Crystal record: AsTaSe4 (Cmmm)

This crystal was built from SbTaO4 (Cmmm; itself made from NbO2 by substitution) by replacing Sb by As, then replacing O by Se.

How was it computed?
Quantum ESPRESSO relaxed the cell in PBEsol, with GBRV 1.5 ultrasoft PBEsol pseudopotentials, cutoffs of 50 Ry for the orbitals and 400 Ry for the density, and Gaussian smearing of 0.1 eV. A copy was also relaxed with the machine-learned potential MACE-MPA-0.

Computing times, on virtual CPUs of a shared server
Method | k-points | One run
PBEsol (Quantum ESPRESSO) | 7×7×10 | 95 s on 6 CPUs
LAK (VASP) | 7×7×10 | not given
MACE-MPA-0 | n/a | under 1 s on 1 CPU
One run is the wall time to compute the 6-atom cell from scratch, at fixed geometry with those k-points, plus any analysis of its bands, orbitals and charges, which differs between methods.

A machine-learned potential finds that this structure, once disturbed, distorts and gains at least 91 meV per atom. The density of states is a broadened average over interpolated bands, and can be 20% or more from the value at the Fermi level itself.

Where are the atoms?
The crystal is orthorhombic (Cmmm). Its primitive cell in POSCAR format:
AsTaSe4
1.0
4.4778 -4.396 0
4.4778 4.396 0
0 0 3.6652
Se As Ta
4 1 1
Direct
0.2898 0.7103 0
0.8022 0.8022 0.5
0.7103 0.2898 0
0.1978 0.1978 0.5
0.5 0.5 0.5
0 0 0

What does the calculation predict?
Method | Formation energy (eV/atom) | Volume per atom (Å³) | Density of states at E_F (states/eV per atom) | Highest phonon at Γ (cm⁻¹)
PBEsol | −0.244 | 24.05 | 0.26 | n/a
MACE-MPA-0 | −0.286 | 25.14 | n/a | 207

It has no band gap in PBEsol, and the states at the Fermi level are mainly Se p and Ta d.

What is known of its stability?
At 0 K, local-orbital PBE in the program CP2K finds it unstable, with imaginary vibration at the zone centre (down to 96i cm⁻¹).